Crystal record: Pb2CdS2Te (I4mm)

The starting structure is that of PbS (Fm-3m), with 1/3 of the S replaced by Te and 1/3 of the Pb replaced by Cd in one ordered arrangement.

Structure relaxed by PBE in the program VASP. Also run on that structure: the hybrid HSE06@PBE (GPAW) and LAK (VASP). Relaxed separately: the machine-learned potential MACE-MPA-0.

Computing times, on virtual CPUs of a shared server
Method | k-points | One run
PBE (VASP) | 9×9×9 | not given
LAK (VASP) | 9×9×9 | not given
HSE06@PBE (GPAW) | 5×5×5 | 25 min on 4 CPUs
MACE-MPA-0 | n/a | under 1 s on 1 CPU
One run is the wall time to compute the 6-atom cell from scratch, at fixed geometry with those k-points, plus any analysis of its bands, orbitals and charges, which differs between methods.

A machine-learned potential finds that this structure, once disturbed, distorts and gains at least 49 meV per atom. The HSE06@PBE k-mesh misses a band edge, which was reached by a step of 0.13 eV along the PBE bands. Spin-orbit coupling is left out of the properties listed below, though the crystal holds Pb and Te. The formation energy's elemental references include the S8 molecule.

The crystal is tetragonal (I4mm). Its primitive cell in fractional coordinates:
a, b, c = 4.427, 4.427, 9.392 Å; α, β, γ = 103.63°, 76.37°, 90°
S 0.8339 0.1661 0.3322
S 0.1812 0.8188 0.6376
Cd 0.3251 0.6749 0.3497
Te 0.4862 0.5138 0.0277
Pb 0.9922 0.0078 0.0156
Pb 0.6814 0.3186 0.6372

Cd has 5 S at 2.55 to 3.13 and 1 Te at 2.85 Å.

At 0 K, MACE-MPA-0 finds it unstable, with imaginary vibration at the zone centre (down to 97i cm⁻¹).

Band gap (eV): PBE gives 0.07, HSE06@PBE gives 0.43, LAK gives 0.45
Formation energy (eV/atom): PBE gives −0.396, MACE-MPA-0 gives −0.404
Volume per atom (Å³): PBE gives 28.93, MACE-MPA-0 gives 29.55

Local-orbital LDA in the program SIESTA disagrees on the volume per atom, giving 26.45 Å³.